Relaxed structures: YSc6InN8

Biaxial strain was applied to YSc6InN8 in the (001) plane. Positive strain is tensile. Indices refer to the conventional cell of the ordered crystal (C2/m). On the tetragonal axes of the simpler crystal in which Y and In aren't told apart, (001) is of the type {101}. The atoms and the rest of the lattice relaxed, so that the only stress is the imposed one.

YSc6InN8 (C2/m), relaxed in PBEsol (VASP):
{"group": "C2/m", "cell": {"a": 10.184, "b": 4.562, "c": 9.067, "beta": 116.45}, "sites": [["In", "2c", 0, 0, 0.5], ["N", "2b", 0, 0.5, 0], ["N", "2d", 0, 0.5, 0.5], ["N", "4i", 0.0016, 0, 0.7491], ["N", "4i", 0.2396, 0.5, 0.3717], ["N", "4i", 0.2421, 0.5, 0.8689], ["Sc", "4i", 0.0006, 0.5, 0.7473], ["Sc", "4i", 0.2483, 0.5, 0.622], ["Sc", "4i", 0.2492, 0, 0.8719], ["Y", "2a", 0, 0, 0]]}

YSc6InN8 (C2/m), -1.5% biaxial strain in the (001) plane, relaxed in PBEsol (VASP):
{"group": "C2/m", "cell": {"a": 10.032, "b": 4.494, "c": 9.112, "beta": 115.99}, "sites": [["In", "2c", 0, 0, 0.5], ["N", "2b", 0, 0.5, 0], ["N", "2d", 0, 0.5, 0.5], ["N", "4i", 0.0009, 0, 0.7495], ["N", "4i", 0.2404, 0.5, 0.372], ["N", "4i", 0.2418, 0.5, 0.8685], ["Sc", "4i", 0.0002, 0.5, 0.7469], ["Sc", "4i", 0.2489, 0.5, 0.6224], ["Sc", "4i", 0.2491, 0, 0.8719], ["Y", "2a", 0, 0, 0]]}

YSc6InN8 (C2/m), +1.5% biaxial strain in the (001) plane, relaxed in PBEsol (VASP):
{"group": "C2/m", "cell": {"a": 10.337, "b": 4.631, "c": 9.022, "beta": 116.81}, "sites": [["In", "2c", 0, 0, 0.5], ["N", "2b", 0, 0.5, 0], ["N", "2d", 0, 0.5, 0.5], ["N", "4i", 0.0025, 0, 0.7487], ["N", "4i", 0.2386, 0.5, 0.3712], ["N", "4i", 0.2424, 0.5, 0.8692], ["Sc", "4i", 0.0011, 0.5, 0.7478], ["Sc", "4i", 0.2476, 0.5, 0.6215], ["Sc", "4i", 0.2493, 0, 0.8719], ["Y", "2a", 0, 0, 0]]}

YSc6InN8 (C2/m), +3% biaxial strain in the (001) plane, relaxed in PBEsol (VASP):
{"group": "C2/m", "cell": {"a": 10.49, "b": 4.699, "c": 8.974, "beta": 117.08}, "sites": [["In", "2c", 0, 0, 0.5], ["N", "2b", 0, 0.5, 0], ["N", "2d", 0, 0.5, 0.5], ["N", "4i", 0.0038, 0, 0.7486], ["N", "4i", 0.2375, 0.5, 0.3708], ["N", "4i", 0.2426, 0.5, 0.8695], ["Sc", "4i", 0.0016, 0.5, 0.7483], ["Sc", "4i", 0.2465, 0.5, 0.6209], ["Sc", "4i", 0.2493, 0, 0.8718], ["Y", "2a", 0, 0, 0]]}

YSc6InN8 (C2/m), +3% biaxial strain in the (001) plane, other dimensions held, relaxed in PBEsol (VASP):
{"group": "C2/m", "cell": {"a": 10.49, "b": 4.699, "c": 9.122, "beta": 117.13}, "sites": [["In", "2c", 0, 0, 0.5], ["N", "2b", 0, 0.5, 0], ["N", "2d", 0, 0.5, 0.5], ["N", "4i", 0.0035, 0, 0.749], ["N", "4i", 0.2382, 0.5, 0.3714], ["N", "4i", 0.2425, 0.5, 0.8689], ["Sc", "4i", 0.0017, 0.5, 0.7481], ["Sc", "4i", 0.247, 0.5, 0.6209], ["Sc", "4i", 0.2493, 0, 0.8714], ["Y", "2a", 0, 0, 0]]}
